Monoclinic Sn4Si3Ge3 from first principles

This crystal was derived from Sn2Si3 (C2/m; itself made from Si by substitution) by replacing 50% of the Si by Ge in an ordered pattern.

Method
The DFT code relaxed the cell in r2SCAN, with the DFT code's soft PAW datasets, plane waves to 500 eV, Gaussian smearing of 0.1 eV. A copy was also relaxed with the hybrid HSE06, PBEsol and the machine-learned potential SevenNet-0.

Computing times, on virtual CPUs of a shared AMD EPYC server
Method | k-points | One run
r2SCAN | 8×6×8 | 4 min on 2 CPUs
PBEsol | 8×6×8 | 3.1 min on 1 CPU
r2SCAN+rVV10 | 8×6×8 | 66 s on 2 CPUs
r2SCANh | 4×3×4 | 2.1 min on 2 CPUs
HSE06 | 8×6×8 | 73 s on 16 CPUs
SevenNet-0 | n/a | under 1 s on 1 CPU
One run is the wall time to compute the 10-atom cell from scratch, at fixed geometry with those k-points, plus any analysis of its bands, orbitals and charges, which differs between methods. Semilocal runs correct the energies, forces and stresses of r2SCANh for a coarse k-mesh, and a single run's time leaves them out.

Structure
The crystal is monoclinic (Cm). Its primitive cell in fractional coordinates:
a, b, c = 4.213, 5.979, 11.057 Å; α, β, γ = 74.58°, 100.98°, 90°
Si 0.65 0.7485 0.2999
Si 0.2554 0.1076 0.5109
Si 0.4502 0.9411 0.9005
Ge 0.7426 0.9008 0.4852
Ge 0.3503 0.2456 0.7007
Ge 0.5498 0.051 0.0995
Sn 0.1609 0.4852 0.3218
Sn 0.8399 0.5184 0.6798
Sn 0.9472 0.6939 0.8944
Sn 0.0537 0.3078 0.1074

Stability
At 0 K, r2SCAN finds no imaginary vibration at the zone centre. In r2SCAN it is unstable against its elements.

Properties
Property | r2SCAN | HSE06 | PBEsol | SevenNet-0
Band gap (eV) | 0.21 | 0.51 | 0.00 | n/a
Formation energy (eV/atom) | 0.089 | 0.092 | 0.079 | 0.086
Volume per atom (Å³) | 26.32 | 26.28 | 26.11 | 27.15
Bulk modulus (GPa) | n/a | n/a | n/a | 54
Harmonic-mean electron mass (m_e) | n/a | 0.142 | n/a | n/a
Harmonic-mean hole mass (m_e) | n/a | 0.09 | n/a | n/a